Relaxed structures: Rh3Zn

Biaxial strain was applied to Rh3Zn in the (100) plane. Positive strain is tensile. Indices refer to the conventional cell of the ordered crystal (Imm2). On the hexagonal axes of the simpler crystal in which Zn and Rh aren't told apart, (100) is of the type {11-20}. The atoms and the rest of the lattice relaxed, so that the only stress is the imposed one.

Rh3Zn (Imm2), relaxed in r2SCAN (VASP):
{"group": "Imm2", "cell": {"a": 2.721, "b": 8.623, "c": 4.663}, "sites": [["Rh", "2a", 0, 0, 0.9978], ["Rh", "4d", 0, 0.2516, 0.3175], ["Zn", "2b", 0, 0.5, 0.9915]]}

Rh3Zn (Imm2), -1.5% biaxial strain in the (100) plane, relaxed in r2SCAN (VASP):
{"group": "Imm2", "cell": {"a": 2.756, "b": 8.492, "c": 4.593}, "sites": [["Rh", "2a", 0, 0, 0.9946], ["Rh", "4d", 0, 0.2511, 0.3206], ["Zn", "2b", 0, 0.5, 0.9885]]}

Rh3Zn (Imm2), -1.5% biaxial strain in the (100) plane, relaxed in PBEsol (VASP):
{"group": "Imm2", "cell": {"a": 2.734, "b": 8.453, "c": 4.567}, "sites": [["Rh", "2a", 0, 0, 0.0054], ["Rh", "4d", 0, 0.2515, 0.6794], ["Zn", "2b", 0, 0.5, 0.0114]]}

Rh3Zn (Imm2), -0.75% biaxial strain in the (100) plane, relaxed in r2SCAN (VASP):
{"group": "Imm2", "cell": {"a": 2.738, "b": 8.557, "c": 4.628}, "sites": [["Rh", "2a", 0, 0, 0.0037], ["Rh", "4d", 0, 0.2513, 0.6811], ["Zn", "2b", 0, 0.5, 0.0098]]}

Rh3Zn (Imm2), -0.75% biaxial strain in the (100) plane, relaxed in PBEsol (VASP):
{"group": "Imm2", "cell": {"a": 2.716, "b": 8.518, "c": 4.601}, "sites": [["Rh", "2a", 0, 0, 0.9962], ["Rh", "4d", 0, 0.2518, 0.319], ["Zn", "2b", 0, 0.5, 0.99]]}

Rh3Zn (Imm2), +0.75% biaxial strain in the (100) plane, relaxed in r2SCAN (VASP):
{"group": "Imm2", "cell": {"a": 2.706, "b": 8.686, "c": 4.698}, "sites": [["Rh", "2a", 0, 0, 0.9992], ["Rh", "4d", 0, 0.2518, 0.3166], ["Zn", "2b", 0, 0.5, 0.992]]}

Rh3Zn (Imm2), +0.75% biaxial strain in the (100) plane, relaxed in PBEsol (VASP):
{"group": "Imm2", "cell": {"a": 2.685, "b": 8.646, "c": 4.671}, "sites": [["Rh", "2a", 0, 0, 0.9989], ["Rh", "4d", 0, 0.2522, 0.3165], ["Zn", "2b", 0, 0.5, 0.9923]]}

Rh3Zn (Imm2), +1.5% biaxial strain in the (100) plane, relaxed in r2SCAN (VASP):
{"group": "Imm2", "cell": {"a": 2.692, "b": 8.751, "c": 4.733}, "sites": [["Rh", "2a", 0, 0, 0.0004], ["Rh", "4d", 0, 0.252, 0.3154], ["Zn", "2b", 0, 0.5, 0.993]]}

Rh3Zn (Imm2), +1.5% biaxial strain in the (100) plane, relaxed in PBEsol (VASP):
{"group": "Imm2", "cell": {"a": 2.672, "b": 8.711, "c": 4.706}, "sites": [["Rh", "2a", 0, 0, 0.9999], ["Rh", "4d", 0, 0.2524, 0.6845], ["Zn", "2b", 0, 0.5, 0.0067]]}

Rh3Zn (Imm2), +1.5% biaxial strain in the (100) plane, other dimensions held, relaxed in r2SCAN (VASP):
{"group": "Imm2", "cell": {"a": 2.721, "b": 8.751, "c": 4.733}, "sites": [["Rh", "2a", 0, 0, 0], ["Rh", "4d", 0, 0.2522, 0.3163], ["Zn", "2b", 0, 0.5, 0.9917]]}

Rh3Zn (Imm2), +1.5% biaxial strain in the (100) plane, other dimensions held, relaxed in PBEsol (VASP):
{"group": "Imm2", "cell": {"a": 2.7, "b": 8.711, "c": 4.706}, "sites": [["Rh", "2a", 0, 0, 0.9998], ["Rh", "4d", 0, 0.2526, 0.3162], ["Zn", "2b", 0, 0.5, 0.9922]]}
